Relaxed structures: GeSnC

Superlattices of GeSnC and GePbC were built with (001) interfaces. Each has n planes of Sn and then n of Pb, and n was varied. Each stands free: its atoms and lattice relaxed, so the two kinds of layer share one in-plane lattice. The two pure crystals are given unstrained, in the same structure.

GeSnC (I41md), relaxed in PBEsol:
{"group": "I4_1md", "cell": {"a": 3.529, "c": 17.65}, "sites": [["C", "4a", 0, 0, 0.0778], ["Ge", "4a", 0, 0, 0.7698], ["Sn", "4a", 0, 0, 0.4024]]}

Ge2SnPbC2 (Imm2), 1 + 1 superlattice, unstable to distortion according to a learned potential, relaxed in HSE06 (doubtful: the cells may differ in a second way, such as a distortion that only some of them made, so their differences needn't come from the stated change):
{"group": "Imm2", "cell": {"a": 3.297, "b": 3.48, "c": 21.813}, "sites": [["C", "2a", 0, 0, 0.9467], ["C", "2b", 0, 0.5, 0.1492], ["Ge", "2a", 0, 0, 0.2028], ["Ge", "2b", 0, 0.5, 0.4912], ["Pb", "2b", 0, 0.5, 0.8715], ["Sn", "2a", 0, 0, 0.5886]]}

Ge2SnPbC2 (Pmm2), 2 + 2 superlattice, unstable to distortion according to a learned potential, relaxed in HSE06 (doubtful: the cells may differ in a second way, such as a distortion that only some of them made, so their differences needn't come from the stated change):
{"group": "Pmm2", "cell": {"a": 3.401, "b": 3.416, "c": 20.697}, "sites": [["C", "1a", 0, 0, 0.0433], ["C", "1b", 0, 0.5, 0.3116], ["C", "1c", 0.5, 0, 0.8313], ["C", "1d", 0.5, 0.5, 0.6173], ["Ge", "1a", 0, 0, 0.7796], ["Ge", "1b", 0, 0.5, 0.9995], ["Ge", "1c", 0.5, 0, 0.559], ["Ge", "1d", 0.5, 0.5, 0.2668], ["Pb", "1a", 0, 0, 0.3914], ["Pb", "1c", 0.5, 0, 0.1252], ["Sn", "1b", 0, 0.5, 0.6778], ["Sn", "1d", 0.5, 0.5, 0.8972]]}

GePbC (I41md), unstable to distortion according to a learned potential, relaxed in HSE06 (doubtful: the cell's symmetry or starting geometry may have kept it from a lower structure):
{"group": "I4_1md", "cell": {"a": 3.412, "c": 21.058}, "sites": [["C", "4a", 0, 0, 0.0728], ["Ge", "4a", 0, 0, 0.7766], ["Pb", "4a", 0, 0, 0.4006]]}
